Relaxed structures: SnSi4C5

One point defect at a time was put into SnSi4C5: C vacancy (site 5 of 5); C interstitial. The perfect cell has 30 atoms. Its lattice was held, and the atoms relaxed.

A neutral C vacancy (site 5 of 5) in SnSi4C5 (R3m), 30-atom cell, relaxed in PBE (VASP):
29
Lattice="-4.7913 2.7662 0 0 5.5325 0 1.5971 -0.9221 -13.1353" pbc="T T T"
Sn -1.729 0.998 -12.45
Sn -3.185 3.527 -12.473
Sn 0.144 3.761 -12.473
C -1.583 0.914 -10.226
C -3.192 3.699 -10.236
C -0.008 3.681 -10.236
Si 0.003 1.843 -9.667
Si -1.594 4.608 -9.667
Si -3.193 1.844 -9.649
C -3.194 1.844 -7.762
C 0.001 1.844 -7.766
C -1.597 4.61 -7.766
Si -0.001 0.001 -7.159
Si -1.596 2.767 -7.163
Si -3.194 5.531 -7.163
C -0.002 0.001 -5.262
C -1.599 2.768 -5.272
C -3.196 5.533 -5.272
Si -1.603 0.925 -4.662
Si -3.193 3.691 -4.659
Si -0.002 3.686 -4.659
C -1.62 0.935 -2.762
C -3.182 3.701 -2.755
C -0.004 3.672 -2.755
Si -1.602 2.767 -2.157
Si -3.197 5.537 -2.157
Si -0.009 0.005 -2.139
C -1.599 2.757 -0.269
C -3.187 5.538 -0.269

A neutral C interstitial in SnSi4C5 (R3m), 30-atom cell, spin-polarized, relaxed in PBE (VASP):
31
Lattice="-4.7913 2.7662 0 0 5.5325 0 1.5971 -0.9221 -13.1353" pbc="T T T"
Sn -1.655 0.955 -12.84
Sn -3.194 3.69 -12.459
Sn -0.001 3.688 -12.459
C -2.042 1.179 -10.8
C 0.05 3.54 -10.244
C -3.04 3.719 -10.244
C -1.001 0.578 -10.119
Si -3.298 1.904 -9.721
Si 0.258 1.804 -9.584
Si -1.433 4.407 -9.584
C -3.1 1.79 -7.823
C 0.115 1.802 -7.719
C -1.503 4.532 -7.719
Si 0.09 -0.052 -7.151
Si -1.509 2.704 -7.155
Si -3.096 5.487 -7.155
C 0.065 -0.038 -5.273
C -1.538 2.722 -5.278
C -3.126 5.503 -5.278
Si -1.55 0.895 -4.667
Si -3.134 3.654 -4.666
Si 0.06 3.653 -4.666
C -1.595 0.921 -2.793
C -3.169 3.665 -2.778
C 0.033 3.678 -2.778
Si -0.023 0.013 -2.205
Si -1.552 2.766 -2.173
Si -3.172 5.493 -2.173
C -0.112 0.065 -0.392
C -1.545 2.798 -0.326
C -3.196 5.471 -0.326
